Relaxed structures: Ca2Rh2Sb

Films of Ca2Rh2Sb with (100) faces were cut to different thicknesses. Each has the bulk's composition, and bare surfaces. Indices refer to the conventional cell of the ordered crystal (C2/c). The in-plane lattice was held at the bulk's, and all atoms relaxed.

Ca2Rh2Sb (C2/c), relaxed in PBEsol:
{"group": "C2/c", "cell": {"a": 9.859, "b": 5.651, "c": 7.885, "beta": 102.97}, "sites": [["Ca", "8f", 0.1478, 0.1428, 0.1481], ["Rh", "8f", 0.1344, 0.3613, 0.5009], ["Sb", "4e", 0, 0.3697, 0.75]]}

The (100) surface of Ca2Rh2Sb (C2/c), 4.8 Å film, relaxed in PBEsol:
10
Lattice="5.6509 0 0 0 7.8848 0 0 0 15.84" pbc="T T F"
Ca 1.977 2.024 6.498
Ca 3.674 5.966 6.498
Rh 4.755 3.158 6.813
Rh 0.896 7.1 6.813
Sb 4.903 0.865 7.92
Sb 0.748 4.808 7.92
Rh 0.896 2.515 9.027
Rh 4.755 6.458 9.027
Ca 3.674 3.649 9.342
Ca 1.977 7.591 9.342

The (100) surface of Ca2Rh2Sb (C2/c), 4.8 Å film, relaxed in r2SCAN:
10
Lattice="5.6968 0 0 0 7.9302 0 0 0 15.84" pbc="T T F"
Ca 1.999 2.041 6.497
Ca 3.698 6.006 6.497
Rh 4.815 3.161 6.785
Rh 0.882 7.126 6.785
Sb 4.964 0.87 7.92
Sb 0.733 4.835 7.92
Rh 0.882 2.545 9.055
Rh 4.815 6.51 9.055
Ca 3.698 3.664 9.343
Ca 1.999 7.63 9.343

The (100) surface of Ca2Rh2Sb (C2/c), 9.6 Å film, relaxed in PBEsol:
20
Lattice="5.6509 0 0 0 7.8848 0 0 0 20.6437" pbc="T T F"
Ca 1.922 2.073 6.475
Ca 3.729 6.016 6.475
Rh 4.819 3.194 6.816
Rh 0.832 7.136 6.816
Sb 4.881 0.911 7.938
Sb 0.77 4.854 7.938
Rh 0.794 2.58 9.22
Rh 4.857 6.523 9.22
Ca 3.617 3.713 9.338
Ca 2.034 7.655 9.338
Ca 4.859 0.854 11.306
Ca 0.792 4.796 11.306
Rh 2.031 1.986 11.424
Rh 3.62 5.929 11.424
Sb 3.595 3.655 12.706
Sb 2.056 7.598 12.706
Rh 3.657 1.373 13.827
Rh 1.994 5.315 13.827
Ca 0.903 2.494 14.168
Ca 4.748 6.436 14.168

The (100) surface of Ca2Rh2Sb (C2/c), 9.6 Å film, relaxed in r2SCAN:
20
Lattice="5.6968 0 0 0 7.9302 0 0 0 20.6437" pbc="T T F"
Ca 1.943 2.09 6.434
Ca 3.754 6.055 6.434
Rh 4.865 3.2 6.782
Rh 0.832 7.165 6.782
Sb 4.942 0.914 7.92
Sb 0.755 4.879 7.92
Rh 0.8 2.596 9.211
Rh 4.897 6.561 9.211
Ca 3.642 3.732 9.321
Ca 2.054 7.697 9.321
Ca 4.903 0.861 11.323
Ca 0.794 4.826 11.323
Rh 2.049 1.997 11.433
Rh 3.648 5.962 11.433
Sb 3.603 3.679 12.724
Sb 2.093 7.645 12.724
Rh 3.68 1.393 13.862
Rh 2.017 5.359 13.862
Ca 0.906 2.503 14.21
Ca 4.791 6.468 14.21

The (100) surface of Ca2Rh2Sb (C2/c), 14.4 Å film, relaxed in PBEsol:
30
Lattice="5.6509 0 0 0 7.8848 0 0 0 25.4474" pbc="T T F"
Ca 1.92 2.085 6.476
Ca 3.731 6.027 6.476
Rh 4.811 3.197 6.814
Rh 0.84 7.139 6.814
Sb 4.889 0.915 7.934
Sb 0.762 4.858 7.934
Rh 0.793 2.587 9.225
Rh 4.858 6.529 9.225
Ca 3.616 3.723 9.335
Ca 2.035 7.666 9.335
Ca 4.847 0.894 11.303
Ca 0.804 4.837 11.303
Rh 2.046 2.022 11.434
Rh 3.605 5.964 11.434
Sb 3.562 3.702 12.724
Sb 2.089 7.644 12.724
Rh 3.605 1.439 14.013
Rh 2.046 5.381 14.013
Ca 0.804 2.567 14.145
Ca 4.847 6.509 14.145
Ca 3.616 3.68 16.113
Ca 2.035 7.622 16.113
Rh 4.858 0.874 16.223
Rh 0.793 4.816 16.223
Sb 0.762 2.545 17.513
Sb 4.889 6.488 17.513
Rh 0.84 0.264 18.633
Rh 4.811 4.207 18.633
Ca 3.731 1.376 18.972
Ca 1.92 5.318 18.972

The (100) surface of Ca2Rh2Sb (C2/c), 19.2 Å film, relaxed in PBEsol:
40
Lattice="5.6509 0 0 0 7.8848 0 0 0 30.2512" pbc="T T F"
Ca 1.921 2.062 6.472
Ca 3.73 6.005 6.472
Rh 4.809 3.175 6.812
Rh 0.841 7.117 6.812
Sb 4.891 0.894 7.931
Sb 0.76 4.836 7.931
Rh 0.791 2.566 9.223
Rh 4.86 6.508 9.223
Ca 3.616 3.705 9.333
Ca 2.035 7.648 9.333
Ca 4.847 0.885 11.301
Ca 0.804 4.828 11.301
Rh 2.042 2.012 11.433
Rh 3.609 5.954 11.433
Sb 3.559 3.694 12.722
Sb 2.092 7.636 12.722
Rh 3.605 1.435 14.016
Rh 2.046 5.378 14.016
Ca 0.805 2.57 14.143
Ca 4.846 6.512 14.143
Ca 3.63 3.727 16.109
Ca 2.021 7.669 16.109
Rh 4.871 0.919 16.235
Rh 0.78 4.862 16.235
Sb 0.733 2.603 17.53
Sb 4.918 6.546 17.53
Rh 0.784 0.343 18.818
Rh 4.867 4.285 18.818
Ca 3.629 1.469 18.95
Ca 2.022 5.412 18.95
Ca 0.791 2.592 20.919
Ca 4.86 6.534 20.919
Rh 3.617 3.731 21.029
Rh 2.034 7.674 21.029
Sb 3.586 1.461 22.32
Sb 2.065 5.403 22.32
Rh 1.984 3.122 23.439
Rh 3.667 7.065 23.439
Ca 0.905 0.292 23.78
Ca 4.746 4.235 23.78

The (100) surface of Ca2Rh2Sb (C2/c), 19.2 Å film, relaxed in r2SCAN:
40
Lattice="5.6968 0 0 0 7.9302 0 0 0 30.2512" pbc="T T F"
Ca 1.941 2.092 6.383
Ca 3.756 6.057 6.383
Rh 4.857 3.193 6.731
Rh 0.84 7.158 6.731
Sb 4.949 0.908 7.866
Sb 0.748 4.873 7.866
Rh 0.797 2.592 9.168
Rh 4.9 6.557 9.168
Ca 3.642 3.735 9.27
Ca 2.055 7.701 9.27
Ca 4.889 0.899 11.265
Ca 0.808 4.864 11.265
Rh 2.058 2.028 11.4
Rh 3.639 5.993 11.4
Sb 3.574 3.72 12.698
Sb 2.123 7.685 12.698
Rh 3.635 1.448 14.004
Rh 2.061 5.414 14.004
Ca 0.809 2.586 14.133
Ca 4.887 6.551 14.133
Ca 3.658 3.747 16.118
Ca 2.039 7.712 16.118
Rh 4.91 0.92 16.247
Rh 0.787 4.885 16.247
Sb 0.725 2.613 17.553
Sb 4.972 6.578 17.553
Rh 0.791 0.34 18.851
Rh 4.906 4.305 18.851
Ca 3.656 1.469 18.986
Ca 2.041 5.435 18.986
Ca 0.794 2.598 20.981
Ca 4.903 6.563 20.981
Rh 3.645 3.741 21.083
Rh 2.051 7.706 21.083
Sb 3.597 1.46 22.386
Sb 2.1 5.425 22.386
Rh 2.008 3.14 23.52
Rh 3.688 7.105 23.52
Ca 0.907 0.276 23.868
Ca 4.789 4.241 23.868
